Relaxed structures: MgZn2O3

In MgZn2O3, one Zn atom in 12 (site 1 of 4) was replaced by Li or Al. All runs used one cell of 36 atoms, in which the atoms and the lattice relaxed.

MgZn2O3 (Cm), relaxed in PBEsol (VASP):
{"group": "Cm", "cell": {"a": 11.773, "b": 3.26, "c": 7.652, "beta": 104.39}, "sites": [["Mg", "2a", 0.2226, 0, 0.449], ["Mg", "2a", 0.276, 0, 0.0551], ["O", "2a", 0.0168, 0, 0.6494], ["O", "2a", 0.0729, 0, 0.2617], ["O", "2a", 0.1833, 0.5, 0.9849], ["O", "2a", 0.2386, 0.5, 0.5951], ["O", "2a", 0.3476, 0, 0.3171], ["O", "2a", 0.4034, 0, 0.9285], ["Zn", "2a", 0.0546, 0.5, 0.11], ["Zn", "2a", 0.1118, 0.5, 0.7238], ["Zn", "2a", 0.3897, 0.5, 0.7785], ["Zn", "2a", 0.4434, 0.5, 0.3864]]}

Li substituting for Zn (site 1 of 4) in MgZn2O3 (Cm), 1 in 12, relaxed in PBEsol (VASP):
36
Lattice="-1.8979 0 7.3965 -5.8662 -4.8718 -0.0245 5.8662 -4.8718 0.0245" pbc="T T T"
Mg 3.121 -6.485 0.407
Mg -2.727 -4.872 0.397
Mg 3.121 -3.259 0.407
Zn 0.423 -8.12 0.823
Zn 0.482 -4.872 0.779
Zn 0.423 -1.624 0.823
O 0.351 -6.492 1.931
O -5.532 -4.872 1.925
O 0.351 -3.251 1.931
O -2.393 -8.104 2.332
O -2.399 -4.872 2.338
O -2.393 -1.64 2.332
Zn -1.395 -6.486 2.878
Zn 4.424 -4.872 2.896
Zn -1.395 -3.257 2.878
Mg 1.741 -6.481 3.349
Mg -4.121 -4.872 3.313
Mg 1.741 -3.262 3.349
O -4.191 -6.491 4.406
O 1.69 -4.872 4.411
O -4.191 -3.253 4.406
O -1.027 -6.51 4.787
O -6.897 -4.872 4.788
O -1.027 -3.234 4.787
Zn -0.071 -8.096 5.362
Li -0.036 -4.872 5.368
Zn -0.071 -1.648 5.362
Zn -2.725 -6.486 5.735
Zn -2.725 -3.258 5.735
Zn 3.051 -4.872 5.761
O -2.883 -8.111 6.859
O -2.888 -4.872 6.86
O -2.883 -1.632 6.859
O -5.595 -6.487 7.27
O 0.294 -4.872 7.294
O -5.595 -3.256 7.27

Al substituting for Zn (site 1 of 4) in MgZn2O3 (Cm), 1 in 12, relaxed in PBEsol (VASP):
36
Lattice="-1.9261 0 7.4135 -5.8901 -4.8857 -0.0082 5.8901 -4.8857 0.0082" pbc="T T T"
Mg 3.139 -6.515 0.419
Mg -2.754 -4.886 0.407
Mg 3.139 -3.257 0.419
Zn 0.435 -8.144 0.811
Zn 0.409 -4.886 0.817
Zn 0.435 -1.627 0.811
O 0.37 -6.505 1.939
O -5.517 -4.886 1.928
O 0.37 -3.267 1.939
O -2.418 -8.154 2.363
O -2.396 -4.886 2.351
O -2.418 -1.617 2.363
Zn -1.402 -6.516 2.854
Zn 4.516 -4.886 2.862
Zn -1.402 -3.255 2.854
Mg 1.752 -6.512 3.34
Mg -4.119 -4.886 3.319
Mg 1.752 -3.259 3.34
O -4.216 -6.519 4.406
O -4.216 -3.253 4.406
O 1.496 -4.886 4.492
O -6.967 -4.886 4.81
O -0.969 -6.375 4.861
O -0.969 -3.396 4.861
Zn -0.069 -8.149 5.365
Al -0.084 -4.886 5.36
Zn -0.069 -1.623 5.365
Zn -2.804 -6.513 5.776
Zn 3.091 -4.886 5.795
Zn -2.804 -3.259 5.776
O -2.94 -8.139 6.879
O -2.932 -4.886 6.881
O -2.94 -1.632 6.879
O 0.243 -4.886 7.129
O -5.628 -6.523 7.29
O -5.628 -3.249 7.29
